Crystal record: BaAl2Ga2 (Cmm2)

BaAl2Ga2 was modelled from SrAl4 (I4/mmm) by replacing Sr by Ba, then making a 2 + 2 superlattice of Al and Ga (110) planes.

Method
Structure relaxed by PBEsol in a DFT program. Relaxed separately: the machine-learned potential PET-OMAD-S.

Computing times, on virtual CPUs of a shared Intel Xeon (Granite Rapids) server
Method | k-points | One run
PBEsol | 6×5×6 | 32 s on 1 CPU
PET-OMAD-S | n/a | 1.3 s on 1 CPU
One run is the wall time to compute the 10-atom cell from scratch, at fixed geometry with those k-points, plus any analysis of its bands, orbitals and charges, which differs between methods.

The density of states is a broadened average over interpolated bands, and can be 20% or more from the value at the Fermi level itself.

Structure
data_BaAl2Ga2
_symmetry_space_group_name_H-M 'Cmm2'
_symmetry_Int_Tables_number 35
_cell_length_a 6.355
_cell_length_b 10.944
_cell_length_c 6.395
_cell_angle_alpha 90
_cell_angle_beta 90
_cell_angle_gamma 90
loop_
_atom_site_label
_atom_site_fract_x
_atom_site_fract_y
_atom_site_fract_z
Ga1 0.25 0.25 0.7454
Al1 0.25 0.25 0.2574
Al2 0 0.3785 0.9969
Ga2 0 0.1177 0.5006
Ba1 0 0 0.9983
Ba2 0 0.5 0.5009

Stability
At 0 K, PET-OMAD-S finds no imaginary vibration in a supercell of 80 atoms.

Properties
Method | Formation energy (eV/atom) | Volume per atom (Å³) | Bulk modulus (GPa) | Density of states within 0.4 eV of E_F (states/eV per atom)
PBEsol | −0.374 | 22.24 | n/a | 0.27
PET-OMAD-S | −0.348 | 22.25 | 50 | n/a

It has no band gap in PBEsol, and the states at the Fermi level are mainly Ga p and Al p.